Relaxed structures: YRh2Sn

One point defect at a time was put into YRh2Sn: Rh-on-Y antisite; Sn vacancy; Y-on-Sn antisite. The perfect cell has 32 atoms. Its lattice was held, and the atoms relaxed.

YRh2Sn (P4/mmm), relaxed in r2SCAN:
{"group": "P4/mmm", "cell": {"a": 4.472, "c": 3.619}, "sites": [["Rh", "2e", 0, 0.5, 0.5], ["Sn", "1c", 0.5, 0.5, 0], ["Y", "1a", 0, 0, 0]]}

YRh2Sn (P4/mmm), relaxed in PBEsol:
{"group": "P4/mmm", "cell": {"a": 4.437, "c": 3.593}, "sites": [["Rh", "2e", 0, 0.5, 0.5], ["Sn", "1c", 0.5, 0.5, 0], ["Y", "1a", 0, 0, 0]]}

A neutral Rh-on-Y antisite in YRh2Sn (P4/mmm), 32-atom cell, relaxed in r2SCAN:
{"group": "I4/mmm", "cell": {"a": 8.943, "c": 14.477}, "sites": [["Rh", "2a", 0, 0, 0], ["Rh", "16n", 0, 0.2475, 0.1235], ["Rh", "16n", 0, 0.2488, 0.3754], ["Sn", "8f", 0.25, 0.25, 0.25], ["Sn", "8h", 0.2369, 0.2369, 0], ["Y", "2b", 0, 0, 0.5], ["Y", "4c", 0, 0.5, 0], ["Y", "4d", 0, 0.5, 0.25], ["Y", "4e", 0, 0, 0.2467]]}

A neutral Rh-on-Y antisite in YRh2Sn (P4/mmm), 32-atom cell, relaxed in PBEsol:
{"group": "I4/mmm", "cell": {"a": 8.874, "c": 14.37}, "sites": [["Rh", "2a", 0, 0, 0], ["Rh", "16n", 0, 0.2469, 0.1238], ["Rh", "16n", 0, 0.249, 0.3757], ["Sn", "8f", 0.25, 0.25, 0.25], ["Sn", "8h", 0.2375, 0.2375, 0], ["Y", "2b", 0, 0, 0.5], ["Y", "4c", 0, 0.5, 0], ["Y", "4d", 0, 0.5, 0.25], ["Y", "4e", 0, 0, 0.2477]]}

A neutral Sn vacancy in YRh2Sn (P4/mmm), 32-atom cell, relaxed in r2SCAN:
{"group": "I4/mmm", "cell": {"a": 8.943, "c": 14.477}, "sites": [["Rh", "16n", 0, 0.2518, 0.1188], ["Rh", "16n", 0, 0.2518, 0.3661], ["Sn", "2a", 0, 0, 0], ["Sn", "4c", 0, 0.5, 0], ["Sn", "4d", 0, 0.5, 0.25], ["Sn", "4e", 0, 0, 0.2458], ["Y", "8f", 0.25, 0.25, 0.25], ["Y", "8h", 0.2285, 0.2285, 0.5]]}

A neutral Sn vacancy in YRh2Sn (P4/mmm), 32-atom cell, relaxed in PBEsol:
{"group": "I4/mmm", "cell": {"a": 8.874, "c": 14.37}, "sites": [["Rh", "16n", 0, 0.2512, 0.3664], ["Rh", "16n", 0, 0.252, 0.1189], ["Sn", "2a", 0, 0, 0], ["Sn", "4c", 0, 0.5, 0], ["Sn", "4d", 0, 0.5, 0.25], ["Sn", "4e", 0, 0, 0.2452], ["Y", "8f", 0.25, 0.25, 0.25], ["Y", "8h", 0.2287, 0.2287, 0.5]]}

A neutral Y-on-Sn antisite in YRh2Sn (P4/mmm), 32-atom cell, relaxed in r2SCAN:
{"group": "I4/mmm", "cell": {"a": 8.943, "c": 14.477}, "sites": [["Rh", "16n", 0, 0.2467, 0.1287], ["Rh", "16n", 0, 0.2586, 0.3766], ["Sn", "2a", 0, 0, 0], ["Sn", "4c", 0, 0.5, 0], ["Sn", "4d", 0, 0.5, 0.25], ["Sn", "4e", 0, 0, 0.2619], ["Y", "2b", 0, 0, 0.5], ["Y", "8f", 0.25, 0.25, 0.25], ["Y", "8h", 0.243, 0.243, 0]]}

A neutral Y-on-Sn antisite in YRh2Sn (P4/mmm), 32-atom cell, relaxed in PBEsol:
{"group": "I4/mmm", "cell": {"a": 8.874, "c": 14.37}, "sites": [["Rh", "16n", 0, 0.2467, 0.1285], ["Rh", "16n", 0, 0.258, 0.3765], ["Sn", "2a", 0, 0, 0], ["Sn", "4c", 0, 0.5, 0], ["Sn", "4d", 0, 0.5, 0.25], ["Sn", "4e", 0, 0, 0.2609], ["Y", "2b", 0, 0, 0.5], ["Y", "8f", 0.25, 0.25, 0.25], ["Y", "8h", 0.2435, 0.2435, 0]]}
